Relaxed structures: Mg3NP

Films of Mg3NP with (100) faces were cut to different thicknesses. Each has the bulk's composition, and bare surfaces. Indices refer to the conventional cell of the ordered crystal (Pnma). The in-plane lattice was held at the bulk's, and all atoms relaxed.

The (100) surface of Mg3NP (Pnma), 5.9 Å film, relaxed in PBE (VASP):
20
Lattice="8.3658 0 0 0 5.9296 0 0 0 18.5432" pbc="T T F"
Mg 0.083 4.223 6.916
Mg 4.1 4.223 6.916
P 6.274 3.046 7.278
P 2.091 2.856 7.527
Mg 2.091 0.232 8.016
N 0.03 5.826 8.107
N 4.153 5.826 8.107
Mg 6.274 5.599 8.213
Mg 4.38 1.872 8.581
Mg 8.168 1.872 8.581
Mg 0.197 4.837 9.963
Mg 3.985 4.837 9.963
Mg 2.091 2.634 10.33
N 4.212 2.862 10.436
N 8.336 2.862 10.436
Mg 6.274 3.197 10.527
P 6.274 5.821 11.016
P 2.091 0.082 11.266
Mg 4.266 1.259 11.627
Mg 8.283 1.259 11.627

The (100) surface of Mg3NP (Pnma), 8.9 Å film, relaxed in PBE (VASP):
30
Lattice="8.3658 0 0 0 5.9296 0 0 0 21.5047" pbc="T T F"
Mg 0.085 4.094 6.881
Mg 4.098 4.094 6.881
P 6.274 2.969 7.443
Mg 2.091 0.315 7.794
P 2.091 2.93 7.846
N 0.038 5.848 7.867
N 4.145 5.848 7.867
Mg 6.274 5.756 7.855
Mg 4.398 1.771 8.858
Mg 8.151 1.771 8.858
Mg 0.165 4.756 9.654
Mg 4.018 4.756 9.654
P 6.274 0.016 10.579
Mg 2.091 2.694 10.635
N 0 2.965 10.752
N 4.183 2.965 10.752
Mg 6.274 3.235 10.87
P 2.091 5.913 10.926
Mg 4.347 1.173 11.85
Mg 8.201 1.173 11.85
Mg 0.215 4.158 12.646
Mg 3.968 4.158 12.646
N 4.221 0.082 13.637
N 8.328 0.082 13.637
Mg 2.091 0.174 13.649
P 6.274 2.999 13.659
Mg 6.274 5.614 13.71
P 2.091 2.961 14.061
Mg 4.268 1.835 14.624
Mg 8.281 1.835 14.624

The (100) surface of Mg3NP (Pnma), 11.8 Å film, relaxed in PBE (VASP):
40
Lattice="8.3658 0 0 0 5.9296 0 0 0 24.4662" pbc="T T F"
Mg 0.068 4.108 6.878
Mg 4.114 4.108 6.878
P 6.274 2.989 7.5
Mg 2.091 0.333 7.752
P 2.091 2.949 7.802
Mg 6.274 5.777 7.901
N 0.039 5.863 7.873
N 4.144 5.863 7.873
Mg 4.365 1.779 8.867
Mg 8.184 1.779 8.867
Mg 0.193 4.764 9.641
Mg 3.99 4.764 9.641
P 6.274 0.002 10.649
Mg 2.091 2.662 10.653
N 0.008 2.949 10.704
N 4.174 2.949 10.704
Mg 6.274 3.218 10.773
P 2.091 0.001 10.963
Mg 4.372 1.22 11.956
Mg 8.177 1.22 11.956
Mg 0.189 4.185 12.51
Mg 3.994 4.185 12.51
P 6.274 2.966 13.503
Mg 2.091 0.253 13.693
P 2.091 2.967 13.817
Mg 6.274 5.627 13.813
N 4.191 5.914 13.762
N 8.357 5.914 13.762
Mg 4.376 1.799 14.825
Mg 8.173 1.799 14.825
Mg 0.182 4.744 15.599
Mg 4.001 4.744 15.599
Mg 2.091 2.812 16.565
N 4.222 2.898 16.593
N 8.327 2.898 16.593
Mg 6.274 3.298 16.714
P 6.274 5.914 16.664
P 2.091 0.024 16.966
Mg 4.251 1.143 17.588
Mg 8.297 1.143 17.588
